Relaxed structures from a DFT study of Ge on W's site in WO3 (P21/c)

They can include metastable forms and reference structures, such as a clean host or a free molecule. Learned potentials proposed many of the starting structures, and made any amorphous part.

A periodic cell (GeO120W39, charge -3, atomic moments summing to 1 μB), relaxed in r2SCAN:
160
Lattice="5.0934 -10.3897 7.7434 -10.3788 -5.1948 -7.7494 5.4774 -10.3897 -7.7316" pbc="T T T"
Ge -3.625 -14.294 -13.804
O -3.688 -14.578 -11.668
O -1.042 -16.543 -11.567
O -6.258 -11.409 -11.575
W -3.732 -14.263 -9.95
O 0.033 -18.369 -9.882
O -2.584 -17.99 -9.922
W 1.547 -14.248 -9.933
O -5.248 -13.19 -9.865
O 0.025 -13.189 -9.889
O -2.595 -12.801 -9.874
O -7.509 -10.209 -9.452
O -2.229 -10.204 -9.451
W -1.078 -22.045 -9.41
O -2.248 -20.585 -9.433
W -1.078 -16.847 -9.408
O -4.839 -15.777 -9.444
O 0.433 -15.78 -9.443
O -2.234 -15.393 -9.446
W -6.359 -11.665 -9.403
W -1.093 -11.658 -9.399
O -4.843 -10.585 -9.438
O 1.524 -19.148 -7.774
O 1.504 -13.964 -7.782
O -3.767 -8.763 -7.787
O -1.134 -22.393 -7.689
O -1.133 -17.171 -7.684
O -3.777 -13.993 -7.689
O -6.405 -12.005 -7.68
O -1.161 -11.99 -7.678
O 4.153 -12.015 -7.674
O -6.432 -6.825 -7.688
O -0.055 -20.585 -6.059
W 1.452 -19.557 -6.067
O 5.2 -15.37 -6.051
W 1.519 -14.26 -6.051
O -5.362 -10.182 -6.061
W 1.445 -9.166 -6.072
W -3.91 -9.075 -6.062
O -5.34 -4.995 -6.064
O 2.61 -20.971 -6.045
O -2.68 -15.76 -5.959
O 2.6 -15.758 -6.025
O -0.058 -15.364 -5.991
W -3.843 -14.368 -5.97
O 2.608 -10.557 -6.041
O -2.676 -10.518 -5.987
O -0.071 -10.157 -6.047
O 5.239 -10.176 -6.015
O -7.984 -5.386 -6.02
O 2.953 -23.609 -5.595
O 0.397 -23.203 -5.605
O -2.307 -18.328 -5.566
O 0.379 -17.983 -5.568
O 2.942 -13.127 -5.587
O 0.308 -12.761 -5.59
O 2.979 -7.978 -5.559
O -4.95 -7.571 -5.607
W -6.592 -6.484 -5.562
W -1.108 -22.203 -5.545
O 2.97 -18.373 -5.538
W -1.106 -16.901 -5.522
W 4.102 -16.944 -5.524
O -2.349 -13.142 -5.481
O -4.935 -12.757 -5.501
O 5.639 -12.795 -5.538
W -6.458 -11.767 -5.525
W -1.226 -11.716 -5.518
W 4.23 -11.636 -5.547
O -7.617 -8.003 -5.54
O -2.31 -7.935 -5.546
O 0.388 -7.56 -5.548
W -1.138 -6.551 -5.524
O 1.402 -19.807 -3.916
O 1.415 -14.584 -3.901
O 6.679 -14.622 -3.904
O -3.902 -9.389 -3.915
O 1.408 -9.399 -3.914
O -3.886 -4.216 -3.925
O 4.029 -21.807 -3.828
O -1.164 -16.578 -3.798
O 4.06 -16.549 -3.812
O -3.891 -14.568 -3.799
O -6.54 -11.323 -3.825
O -1.191 -11.324 -3.804
O 4.087 -11.347 -3.816
O -1.196 -6.145 -3.814
W 1.356 -19.447 -2.194
W 6.641 -19.448 -2.184
O -0.15 -18.387 -2.154
O 5.126 -18.372 -2.156
O -2.769 -17.997 -2.17
O 2.514 -17.995 -2.163
O 7.783 -17.992 -2.154
W 6.653 -14.255 -2.185
W 1.361 -14.247 -2.18
O -0.147 -13.171 -2.153
O -5.47 -13.144 -2.17
O -2.754 -12.756 -2.166
W 1.357 -9.061 -2.191
W -3.922 -9.047 -2.196
O -0.15 -7.973 -2.162
O -2.771 -7.597 -2.183
O 2.517 -7.602 -2.152
W 1.37 -3.857 -2.19
O -0.155 -2.799 -2.154
O -2.786 -2.422 -2.172
O 5.131 -13.174 -2.141
O 2.519 -12.797 -2.148
W -3.931 -14.208 -2.024
O 5.516 -20.975 -1.706
O 8.131 -20.605 -1.692
W -1.266 -16.839 -1.663
W 4.015 -16.849 -1.656
O -5.069 -15.79 -1.694
O 0.261 -15.779 -1.676
O 5.521 -15.77 -1.689
O -2.388 -15.409 -1.71
O 2.863 -15.4 -1.683
W 4.018 -11.655 -1.662
W -1.277 -11.648 -1.675
O -5.052 -10.564 -1.701
O 0.256 -10.565 -1.696
O -2.421 -10.186 -1.699
O 2.871 -10.197 -1.707
W -1.267 -6.452 -1.666
O 0.247 -5.382 -1.681
O -2.428 -5.012 -1.7
O -3.954 -13.986 -0.1
O 6.596 -19.158 -0.042
O 1.32 -13.952 -0.038
O 6.627 -13.952 -0.029
O -1.306 -11.992 0.05
O 1.305 -8.769 -0.033
O 1.324 -3.566 -0.04
O 3.986 -17.203 0.065
O 3.974 -11.974 0.067
O -1.331 -6.819 0.052
O 7.743 -15.758 1.715
O 2.448 -15.741 1.692
O 5.06 -15.357 1.711
W 1.255 -14.366 1.67
W 6.605 -14.353 1.683
O 2.404 -10.56 1.712
O -0.282 -10.187 1.711
W 1.227 -9.179 1.677
O 2.4 -5.386 1.68
W 1.257 -3.978 1.668
O 4.993 -10.16 1.774
O 2.765 -13.158 2.186
O 0.162 -12.782 2.172
O 5.454 -12.767 2.196
W -1.396 -11.818 2.19
W 3.938 -11.769 2.228
O 2.764 -7.966 2.197
O 0.157 -7.567 2.176
O 6.512 -14.603 3.835
O 1.204 -9.4 3.824
O 3.854 -11.385 3.94
W 3.828 -11.656 6.078

A periodic cell (GeO48W15, charge +1, atomic moments summing to 0.9 μB), relaxed in r2SCAN:
64
Lattice="0 -10.3897 0 10.5708 0 0.0118 5.0934 -5.1948 7.7434" pbc="T T T"
O 3.976 -1.586 0.036
O 9.311 -6.777 0.091
O 9.377 -1.524 0.051
O 10.914 -9.59 0.656
O 7.778 -10.548 1.63
W 6.582 -9.165 1.648
O 2.406 -5.392 1.64
W 1.291 -3.976 1.64
W 6.47 -3.965 1.647
O 5.09 -10.186 1.711
O 7.658 -5.361 1.689
O 4.946 -4.958 1.729
O 10.308 -4.96 1.732
O 2.434 -10.542 1.801
O 10.338 -10.077 1.796
O 2.836 -7.981 1.836
W 3.97 -6.572 2.146
O 8.072 -2.848 2.118
O 5.456 -2.381 2.108
W 3.852 -11.702 2.212
Ge 1.461 -9.022 2.163
O 8.096 -7.959 2.165
O 5.489 -7.556 2.18
W 9.265 -6.564 2.221
O 2.788 -2.799 2.159
O 10.764 -2.338 2.153
W 9.169 -1.472 2.155
O 10.802 -7.581 2.296
O 6.541 -4.18 3.735
O 6.548 -9.394 3.81
O 11.827 -4.201 3.821
O 3.917 -11.417 3.948
O 9.127 -11.384 3.853
O 11.926 -9.38 3.91
O 3.778 -6.291 3.872
O 9.112 -6.123 3.925
W 6.487 -3.833 5.428
O 10.224 -13.184 5.515
W 6.464 -8.996 5.519
O 4.904 -8.027 5.543
W 11.761 -3.787 5.524
O 7.606 -12.815 5.635
O 12.928 -12.793 5.578
O 10.206 -7.969 5.552
O 7.591 -7.568 5.562
O 4.987 -13.261 5.737
W 11.725 -8.95 5.651
O 12.879 -7.573 5.684
O 10.676 -10.585 5.948
O 5.404 -5.426 5.885
W 9.158 -11.587 6.028
O 5.391 -10.603 6.031
O 7.985 -10.198 6.016
O 10.611 -5.362 6.036
O 13.274 -5.016 6.035
W 14.432 -11.579 6.117
O 13.277 -10.194 6.114
W 9.103 -6.367 6.083
W 14.451 -6.399 6.054
O 7.893 -4.96 6.183
O 11.694 -13.953 7.681
O 9.203 -11.922 7.745
O 6.401 -8.772 7.671
O 11.608 -8.792 7.657

A periodic cell (GeO48W15, charge +3, net moment 1 μB), relaxed in HSE06:
64
Lattice="0 -10.3897 0 10.5708 0 0.0118 5.0934 -5.1948 7.7434" pbc="T T T"
O 9.383 -6.809 0.04
O 3.78 -6.745 0.007
O 4.099 -1.582 0.059
O 9.169 -1.474 0.056
O 1.293 -10.83 0.942
O 10.841 -10.051 1.353
O 2.366 -10.313 1.487
O 7.772 -5.326 1.544
W 6.413 -9.001 1.642
O 5.059 -5.002 1.566
W 6.549 -4.038 1.634
W 1.115 -3.802 1.645
O 5.056 -10.227 1.708
O 10.333 -4.976 1.721
O 7.826 -10.411 1.754
O 2.44 -5.257 1.802
O 5.386 -7.541 1.983
O 2.717 -2.623 2.039
O 10.645 -2.303 2.019
O 8.003 -7.877 2.114
W 4.069 -11.837 2.189
W 8.989 -11.741 2.185
O 2.8 -7.954 2.246
O 10.719 -7.544 2.233
W 9.18 -6.542 2.199
W 3.791 -6.403 2.161
O 7.974 -2.772 2.297
O 5.469 -2.503 2.325
Ge 11.88 -8.788 2.453
O 6.555 -4.452 3.705
O 9.231 -11.312 3.85
O 6.423 -9.232 3.778
O 11.73 -4.018 3.782
O 3.846 -11.393 3.86
O 9.071 -6.151 3.883
O 3.952 -6.124 3.863
O 11.728 -9.583 3.965
O 7.675 -12.917 5.419
W 6.633 -3.969 5.368
W 6.417 -8.929 5.493
O 12.955 -7.685 5.543
W 11.708 -3.73 5.501
O 10.265 -13.039 5.602
O 12.992 -12.845 5.598
O 4.941 -7.867 5.615
O 10.29 -7.914 5.594
O 7.65 -7.624 5.606
O 5.111 -13.187 5.655
W 11.917 -9.107 5.751
O 7.796 -10.277 5.903
O 13.117 -5.079 5.92
O 5.24 -10.493 5.953
O 10.52 -5.265 5.953
W 4.006 -11.781 6.058
W 9.072 -11.54 6.068
O 13.168 -10.306 6.11
W 9.251 -6.531 6.069
W 14.402 -6.321 6.088
O 5.266 -5.24 6.097
O 7.833 -5.071 6.126
O 10.493 -10.453 6.184
O 11.673 -14.012 7.671
O 6.373 -8.811 7.673
O 11.719 -8.651 7.712

A periodic cell (GeO48W15, charge +2), relaxed in HSE06:
64
Lattice="0 -10.3897 0 10.5708 0 0.0118 5.0934 -5.1948 7.7434" pbc="T T T"
O 3.845 -6.796 0.013
O 9.322 -6.797 0.049
O 3.968 -1.53 0.032
O 9.232 -1.513 0.032
O 1.306 -10.883 0.808
O 10.793 -10.231 1.463
O 2.372 -10.355 1.556
W 6.504 -9.079 1.632
O 7.826 -5.237 1.637
O 5.121 -5.06 1.583
W 6.548 -4.003 1.647
W 1.209 -3.896 1.629
O 7.922 -10.344 1.715
O 5.117 -10.249 1.679
O 2.528 -5.236 1.74
O 10.421 -5.083 1.688
O 5.361 -7.614 2.042
O 7.948 -7.815 2.141
O 2.672 -2.619 2.105
O 10.617 -2.44 2.077
W 3.969 -11.77 2.192
W 9.123 -11.734 2.185
O 2.683 -7.907 2.248
O 10.654 -7.705 2.245
W 9.229 -6.567 2.204
W 3.856 -6.514 2.17
O 7.935 -2.642 2.239
O 5.367 -2.477 2.209
Ge 11.865 -8.977 2.378
O 6.474 -4.276 3.707
O 6.47 -9.317 3.786
O 11.763 -4.121 3.797
O 3.842 -11.321 3.867
O 9.259 -11.306 3.863
O 3.958 -6.15 3.864
O 9.133 -6.141 3.889
O 11.751 -9.562 4.001
W 6.466 -3.81 5.368
O 7.654 -12.881 5.494
W 6.462 -8.978 5.489
O 12.952 -7.651 5.543
W 11.752 -3.769 5.496
O 5.03 -13.137 5.601
O 10.272 -13.082 5.576
O 12.978 -12.843 5.559
O 4.977 -7.892 5.586
O 10.272 -7.894 5.605
O 7.666 -7.627 5.557
W 11.735 -8.927 5.719
O 7.863 -10.275 5.934
O 5.274 -10.497 5.987
O 10.523 -5.28 5.997
O 13.153 -5.087 5.951
W 9.133 -11.577 6.075
W 14.401 -11.568 6.101
O 13.166 -10.261 6.147
W 14.448 -6.356 6.071
W 9.078 -6.34 6.075
O 5.293 -5.243 6.07
O 7.821 -5.011 6.091
O 10.539 -10.479 6.194
O 11.699 -13.989 7.668
O 6.409 -8.801 7.666
O 11.724 -8.653 7.704

A periodic cell (GeO48W15, charge +1, net moment 1 μB), relaxed in HSE06:
64
Lattice="0 -10.3897 0 10.5708 0 0.0118 5.0934 -5.1948 7.7434" pbc="T T T"
O 3.794 -6.84 0.044
O 9.272 -6.767 0.096
O 9.15 -1.577 0.051
O 3.881 -1.514 0.063
O 0.579 -9.567 0.685
O 5.037 -5.097 1.536
O 5.268 -10.327 1.728
W 6.554 -9.084 1.686
O 10.365 -4.989 1.74
W 6.466 -4.021 1.653
W 1.235 -3.881 1.674
O 8.061 -10.383 1.776
O 2.454 -5.298 1.812
O 7.742 -5.294 1.774
O 2.58 -10.441 1.942
O 5.389 -7.65 2.034
O 10.713 -2.254 1.986
O 5.377 -2.503 2.062
W 9.056 -11.858 2.241
W 3.878 -11.716 2.24
O 8.016 -7.865 2.21
W 3.873 -6.508 2.188
O 2.71 -2.725 2.202
Ge 12.019 -9.055 2.309
O 2.739 -7.905 2.326
O 10.725 -7.663 2.288
W 9.282 -6.578 2.252
O 7.948 -2.794 2.323
O 6.479 -9.358 3.826
O 6.32 -4.272 3.758
O 11.678 -4.099 3.831
O 9.244 -11.46 3.93
O 11.557 -9.574 3.923
O 4.01 -6.184 3.884
O 9.197 -6.184 3.947
O 3.989 -11.473 3.959
W 6.398 -3.848 5.446
O 7.581 -12.901 5.497
W 6.482 -9.033 5.534
O 12.902 -7.726 5.493
W 11.752 -3.832 5.549
O 12.921 -12.874 5.602
O 4.933 -7.999 5.641
O 7.634 -7.664 5.576
O 4.914 -13.215 5.659
O 10.214 -13.196 5.703
W 11.694 -9.018 5.675
O 10.222 -7.979 5.685
O 13.148 -5.149 5.907
O 7.859 -10.319 5.952
O 13.149 -10.319 6.017
O 7.84 -5.071 5.972
W 9.105 -11.672 6.098
W 14.415 -11.618 6.127
O 5.283 -10.555 6.064
W 14.422 -6.462 6.085
W 9.087 -6.381 6.104
O 5.274 -5.38 6.071
O 10.555 -5.354 6.077
O 10.522 -10.575 6.183
O 11.789 -14.051 7.716
O 6.463 -14.033 7.685
O 6.458 -8.834 7.704
O 11.774 -8.797 7.68

A periodic cell (GeO48W15), relaxed in HSE06:
64
Lattice="0 -10.3897 0 10.5708 0 0.0118 5.0934 -5.1948 7.7434" pbc="T T T"
O 3.917 -1.56 0.024
O 9.238 -6.739 0.083
O 1.95 -8.278 0.737
O 10.326 -10.214 1.586
W 6.517 -9.216 1.642
W 1.255 -4.032 1.641
W 6.628 -3.811 1.631
O 7.736 -10.539 1.699
O 5.046 -10.262 1.741
O 2.43 -5.393 1.666
O 7.691 -5.281 1.734
O 5.056 -5.014 1.686
O 10.332 -5.066 1.767
O 2.395 -10.609 1.899
O 2.753 -7.956 1.926
Ge 11.723 -9.239 2.054
O 7.94 -7.924 2.125
O 5.398 -7.653 2.134
W 4.051 -6.454 2.119
O 2.72 -2.83 2.135
O 8.021 -2.685 2.098
O 5.366 -2.456 2.052
O 10.692 -2.452 2.136
W 3.789 -11.739 2.217
W 9.324 -11.67 2.153
W 9.179 -6.607 2.241
O 10.585 -7.701 2.329
O 6.496 -9.398 3.823
O 6.431 -4.155 3.769
O 11.793 -4.205 3.834
O 3.915 -11.536 3.95
O 9.232 -11.363 3.865
O 11.755 -9.42 3.856
O 3.874 -6.248 3.851
O 9.04 -6.184 3.944
W 6.488 -3.823 5.446
O 10.25 -13.165 5.546
O 7.654 -12.862 5.537
W 6.444 -9.035 5.522
O 4.943 -7.988 5.55
O 12.923 -7.656 5.543
W 11.743 -3.833 5.531
O 12.948 -12.885 5.616
W 11.732 -8.972 5.584
O 10.23 -7.962 5.594
O 7.614 -7.661 5.597
O 5.021 -13.218 5.801
W 9.157 -11.608 6.035
O 5.309 -10.582 6.01
O 10.612 -10.554 6.027
O 7.917 -10.285 5.974
O 13.204 -10.271 6.009
W 14.447 -6.413 6.043
O 10.545 -5.364 6.005
O 5.331 -5.346 6.043
O 13.188 -5.106 5.987
W 14.401 -11.617 6.112
W 9.076 -6.403 6.07
O 7.842 -5.03 6.094
O 11.718 -8.776 7.632
O 11.644 -14.059 7.673
O 9.118 -11.957 7.739
O 6.362 -8.862 7.677
O 14.356 -6.803 7.733

A periodic cell (GeO48W15, charge -1, net moment 1 μB), relaxed in HSE06:
64
Lattice="0 -10.3897 0 10.5708 0 0.0118 5.0934 -5.1948 7.7434" pbc="T T T"
O 1.389 -8.885 0.03
O 4.016 -6.752 0.025
O 9.157 -6.72 0.031
O 3.908 -1.575 0.014
O 9.298 -1.564 0.029
W 6.538 -9.175 1.646
W 1.258 -3.983 1.642
O 7.785 -10.48 1.706
O 5.106 -10.259 1.689
O 2.505 -5.301 1.696
O 10.399 -5.086 1.687
W 6.563 -3.888 1.675
O 2.496 -10.485 1.782
O 10.415 -10.278 1.816
O 7.792 -5.281 1.812
O 5.125 -5.063 1.773
Ge 1.274 -9.11 1.903
O 10.657 -7.682 2.041
O 2.707 -7.899 2.146
O 7.968 -2.663 2.096
O 5.333 -2.446 2.055
W 3.817 -11.707 2.189
W 9.299 -11.671 2.195
O 7.978 -7.913 2.176
O 5.398 -7.659 2.155
W 3.927 -6.576 2.201
W 9.204 -6.589 2.194
O 2.676 -2.731 2.177
O 10.653 -2.512 2.172
O 6.487 -9.407 3.837
O 11.776 -9.307 3.828
O 11.774 -4.232 3.847
O 3.926 -11.446 3.921
O 9.158 -11.422 3.922
O 9.238 -6.252 3.916
O 3.874 -6.223 3.918
O 6.473 -4.095 3.862
O 12.913 -12.838 5.549
W 6.452 -9.004 5.529
O 7.603 -7.624 5.547
W 11.743 -3.813 5.536
O 10.223 -13.198 5.585
O 7.624 -12.811 5.62
W 11.747 -8.994 5.559
O 4.921 -8.01 5.577
O 10.204 -8.01 5.636
O 12.887 -7.62 5.617
W 6.481 -3.808 5.569
O 4.95 -13.204 5.751
O 13.213 -10.238 5.947
O 5.324 -10.582 6.045
O 10.629 -10.586 5.983
O 7.935 -10.237 6.016
O 5.342 -5.393 5.999
O 13.216 -5.053 6.025
O 7.925 -5.041 6.001
W 9.138 -11.599 6.061
W 14.412 -11.604 6.069
W 9.135 -6.423 6.061
W 14.432 -6.403 6.067
O 10.606 -5.39 6.056
O 11.689 -13.993 7.681
O 11.7 -8.87 7.676
O 6.405 -8.798 7.679

A periodic cell (GeO48W15, charge -2), relaxed in HSE06:
64
Lattice="0 -10.3897 0 10.5708 0 0.0118 5.0934 -5.1948 7.7434" pbc="T T T"
O 4.037 -6.728 0.029
O 9.193 -6.733 0.03
O 6.582 -3.695 0.028
O 3.93 -1.581 0.023
O 9.29 -1.57 0.035
W 1.267 -3.977 1.649
O 7.769 -10.49 1.708
O 5.091 -10.235 1.692
W 6.544 -9.173 1.651
Ge 1.277 -9.125 1.661
O 2.475 -5.33 1.695
O 10.381 -5.058 1.7
O 2.465 -10.526 1.758
O 10.398 -10.256 1.769
O 5.09 -5.058 1.844
W 6.551 -3.913 1.766
O 7.779 -5.293 1.854
O 2.71 -7.941 2.046
O 10.676 -7.675 2.053
O 8.011 -2.659 2.136
O 5.35 -2.419 2.118
W 3.818 -11.702 2.187
W 9.304 -11.681 2.191
O 7.993 -7.92 2.162
O 5.402 -7.651 2.162
W 3.91 -6.603 2.19
W 9.236 -6.601 2.196
O 2.711 -2.766 2.177
O 10.697 -2.479 2.168
O 6.495 -9.4 3.833
O 11.797 -9.299 3.821
O 11.776 -4.221 3.845
O 3.879 -11.385 3.91
O 9.192 -11.394 3.919
O 3.807 -6.292 3.91
O 9.268 -6.277 3.917
O 6.506 -4.076 3.959
W 6.461 -9.001 5.53
W 11.737 -9.013 5.529
W 11.741 -3.813 5.54
O 4.882 -13.167 5.623
O 10.211 -13.207 5.592
O 7.627 -12.764 5.642
O 12.881 -12.818 5.565
O 4.927 -8.017 5.585
O 10.205 -8.028 5.639
O 7.609 -7.626 5.552
W 6.447 -14.149 5.718
O 12.881 -7.629 5.659
O 5.337 -10.579 6.04
O 10.644 -10.597 5.983
O 7.954 -10.215 6.017
O 13.214 -10.234 5.981
O 5.318 -5.418 5.969
O 7.975 -5.06 5.963
O 13.223 -5.039 6.021
W 9.135 -11.602 6.057
W 14.419 -11.6 6.064
W 9.144 -6.41 6.063
W 14.414 -6.417 6.067
O 10.642 -5.4 6.058
O 6.413 -14.074 7.625
O 11.69 -13.988 7.687
O 6.412 -8.8 7.684

A periodic cell (GeO48W15, charge -3, net moment 1 μB), relaxed in HSE06:
64
Lattice="0 -10.3897 0 10.5708 0 0.0118 5.0934 -5.1948 7.7434" pbc="T T T"
O 4.076 -6.713 0.039
O 9.178 -6.722 0.04
O 6.565 -3.704 0.037
O 3.928 -1.582 0.036
O 9.309 -1.573 0.049
O 7.76 -10.498 1.691
O 5.082 -10.229 1.693
W 6.54 -9.17 1.656
Ge 1.28 -9.096 1.664
O 2.462 -5.331 1.68
O 10.364 -5.044 1.7
W 1.263 -3.976 1.655
O 2.458 -10.522 1.755
O 10.396 -10.243 1.784
W 6.554 -3.889 1.772
O 7.759 -5.304 1.858
O 5.075 -5.045 1.868
O 2.72 -7.932 2.013
O 10.677 -7.66 2.037
O 8.007 -2.667 2.118
O 5.345 -2.41 2.117
W 3.804 -11.69 2.178
W 9.309 -11.664 2.183
O 7.998 -7.932 2.158
O 5.411 -7.647 2.181
W 3.924 -6.586 2.183
W 9.221 -6.588 2.186
O 2.704 -2.764 2.173
O 10.689 -2.473 2.188
O 6.503 -9.415 3.822
O 11.805 -9.279 3.784
O 11.782 -4.234 3.832
O 3.865 -11.386 3.899
O 9.151 -11.394 3.904
O 3.776 -6.297 3.9
O 9.255 -6.275 3.904
O 6.512 -4.053 3.948
W 6.466 -9.087 5.536
W 11.732 -9.096 5.509
W 11.747 -3.897 5.544
O 10.271 -13.151 5.59
O 4.948 -13.102 5.641
O 12.912 -12.839 5.578
O 4.983 -7.959 5.585
O 10.268 -7.962 5.639
O 7.636 -7.645 5.567
O 7.659 -12.791 5.684
O 12.902 -7.645 5.684
W 6.436 -3.871 5.726
O 10.602 -10.551 5.922
O 5.258 -5.374 5.932
W 9.097 -11.686 6.05
O 5.291 -10.532 6.013
O 7.939 -10.218 6.021
O 13.201 -10.227 5.958
O 10.59 -5.355 6.031
O 7.957 -5.068 5.952
O 13.205 -5.048 6.027
W 14.381 -11.672 6.056
W 9.105 -6.483 6.059
W 14.377 -6.504 6.065
O 6.401 -14.097 7.636
O 11.679 -13.981 7.697
O 6.399 -8.79 7.696

A periodic cell (GeO48W15, charge +3, net moment 1 μB), relaxed in DD-RSH-CAM:
64
Lattice="0 -10.3897 0 10.5708 0 0.0118 5.0934 -5.1948 7.7434" pbc="T T T"
O 4.17 -1.534 0.038
O 9.461 -6.718 0.083
O 9.211 -1.353 0.054
O 1.474 -10.783 0.966
O 11.077 -9.895 1.249
O 7.802 -5.273 1.546
O 2.5 -10.42 1.598
O 5.09 -5.085 1.636
W 6.524 -4.054 1.632
W 6.392 -9.009 1.66
W 1.092 -3.78 1.662
O 7.869 -10.373 1.8
O 5.111 -10.308 1.83
O 2.448 -5.217 1.84
O 5.29 -7.627 1.925
O 10.347 -4.974 1.87
O 10.648 -2.264 1.946
O 2.688 -7.917 1.988
O 7.926 -7.814 2.029
O 2.709 -2.637 1.954
W 3.742 -6.41 2.12
W 8.97 -11.744 2.153
W 9.124 -6.512 2.236
O 7.936 -2.741 2.198
W 4.064 -1.488 2.204
O 5.44 -2.574 2.291
Ge 11.836 -8.71 2.449
O 10.589 -7.572 2.367
O 6.604 -4.393 3.704
O 9.242 -11.386 3.817
O 6.439 -9.129 3.799
O 3.863 -6.279 3.825
O 11.765 -3.885 3.805
O 3.83 -11.548 3.877
O 11.82 -9.509 3.947
O 8.932 -6.182 3.907
O 7.751 -12.954 5.438
W 6.655 -3.964 5.37
W 6.4 -8.927 5.511
W 11.702 -3.731 5.524
O 10.347 -7.857 5.583
O 12.998 -7.748 5.649
O 10.34 -12.978 5.664
O 13.064 -12.926 5.747
O 4.977 -7.829 5.665
O 7.68 -7.676 5.721
O 5.203 -13.14 5.765
O 7.752 -10.316 5.835
W 11.927 -9.145 5.754
O 5.182 -10.458 5.871
O 5.198 -5.205 5.949
O 10.449 -5.21 5.851
O 13.055 -5.148 5.863
W 9.053 -11.527 6.025
W 4.02 -11.798 6.102
O 10.446 -10.4 6.072
O 13.125 -10.371 6.107
W 9.256 -6.545 6.059
W 14.385 -6.316 6.073
O 7.767 -5.097 6.154
O 11.624 -14.135 7.694
O 8.888 -11.833 7.713
O 6.308 -8.917 7.695
O 11.647 -8.737 7.702

A periodic cell (GeO48W15, charge +2), relaxed in DD-RSH-CAM:
64
Lattice="0 -10.3897 0 10.5708 0 0.0118 5.0934 -5.1948 7.7434" pbc="T T T"
O 9.342 -6.716 0.049
O 3.987 -1.459 0.027
O 9.209 -1.432 0.025
O 1.344 -10.885 0.866
O 10.816 -10.256 1.481
O 2.375 -10.343 1.617
W 6.504 -9.092 1.637
O 5.173 -5.106 1.633
W 1.213 -3.906 1.633
O 5.152 -10.288 1.741
O 7.874 -5.182 1.696
W 6.549 -4.013 1.656
O 7.947 -10.307 1.785
O 2.575 -5.189 1.801
O 10.475 -5.122 1.764
O 5.306 -7.664 1.975
O 10.578 -2.472 1.993
O 2.618 -7.855 2.149
O 7.902 -7.76 2.065
O 2.64 -2.587 2.052
W 3.964 -11.79 2.183
W 9.117 -11.74 2.168
O 10.583 -7.753 2.228
W 9.214 -6.567 2.207
W 3.847 -6.525 2.158
O 7.901 -2.597 2.195
O 5.331 -2.514 2.159
Ge 11.847 -8.96 2.357
O 6.467 -4.203 3.714
O 9.29 -11.383 3.845
O 6.461 -9.221 3.795
O 3.958 -6.248 3.85
O 11.757 -4.021 3.804
O 3.84 -11.403 3.858
O 9.105 -6.215 3.891
O 11.765 -9.47 4
W 6.475 -3.8 5.379
O 7.713 -12.943 5.534
W 6.466 -8.975 5.498
W 11.758 -3.765 5.505
O 10.33 -13.037 5.642
O 13.029 -12.899 5.626
O 10.332 -7.843 5.642
O 7.719 -7.689 5.629
O 13.007 -7.703 5.61
O 5.091 -13.091 5.652
W 11.748 -8.924 5.727
O 5.034 -7.842 5.656
O 5.219 -10.451 5.925
O 7.814 -10.335 5.857
O 10.474 -5.236 5.938
O 13.114 -5.138 5.876
O 5.247 -5.2 6.036
O 7.774 -5.075 6.041
W 9.129 -11.569 6.061
W 14.401 -11.565 6.103
O 10.486 -10.43 6.133
O 13.119 -10.317 6.101
W 9.082 -6.34 6.073
W 14.446 -6.347 6.07
O 11.698 -14.09 7.677
O 8.938 -11.902 7.744
O 6.414 -8.901 7.674
O 11.715 -8.728 7.711

A periodic cell (GeO48W15, charge +1, net moment 1 μB), relaxed in DD-RSH-CAM:
64
Lattice="0 -10.3897 0 10.5708 0 0.0118 5.0934 -5.1948 7.7434" pbc="T T T"
O 3.791 -6.772 0.029
O 9.14 -1.514 0.044
O 9.274 -6.692 0.09
O 3.888 -1.427 0.057
O 0.669 -9.594 0.695
O 5.085 -5.15 1.574
W 6.55 -9.094 1.69
W 6.468 -4.029 1.655
W 1.233 -3.888 1.684
O 5.321 -10.376 1.792
O 8.093 -10.345 1.822
O 7.774 -5.244 1.83
O 10.407 -5.03 1.798
O 2.504 -5.238 1.864
O 10.658 -2.294 1.947
O 2.644 -10.389 2.019
O 5.335 -7.706 1.986
O 5.324 -2.551 1.999
O 7.972 -7.823 2.141
O 2.66 -2.661 2.143
W 9.041 -11.853 2.234
W 3.881 -11.719 2.244
O 2.677 -7.843 2.247
O 10.671 -7.713 2.248
W 9.277 -6.59 2.247
W 3.875 -6.512 2.184
Ge 12.027 -9.046 2.314
O 7.888 -2.735 2.277
O 6.476 -9.273 3.84
O 6.3 -4.202 3.763
O 11.681 -4.021 3.844
O 9.245 -11.521 3.918
O 11.56 -9.511 3.925
O 4.017 -6.255 3.873
O 9.188 -6.265 3.939
O 3.998 -11.568 3.957
W 6.406 -3.844 5.448
O 7.636 -12.958 5.525
W 6.483 -9.031 5.546
O 12.947 -7.777 5.543
W 11.756 -3.829 5.556
O 4.98 -13.165 5.723
O 10.269 -13.146 5.749
O 12.972 -12.933 5.668
W 11.701 -9.018 5.684
O 4.984 -7.946 5.697
O 10.28 -7.933 5.731
O 7.686 -7.726 5.65
O 7.804 -10.375 5.899
O 13.098 -5.203 5.857
O 7.789 -5.134 5.908
O 5.227 -10.506 6.015
O 13.104 -10.375 5.964
O 5.216 -5.325 6.044
O 10.501 -5.308 6.019
W 9.099 -11.667 6.089
W 14.41 -11.613 6.125
O 10.467 -10.528 6.134
W 14.417 -6.451 6.087
W 9.082 -6.378 6.099
O 6.52 -14.086 7.677
O 11.775 -14.133 7.726
O 6.444 -8.906 7.721
O 11.783 -8.871 7.683
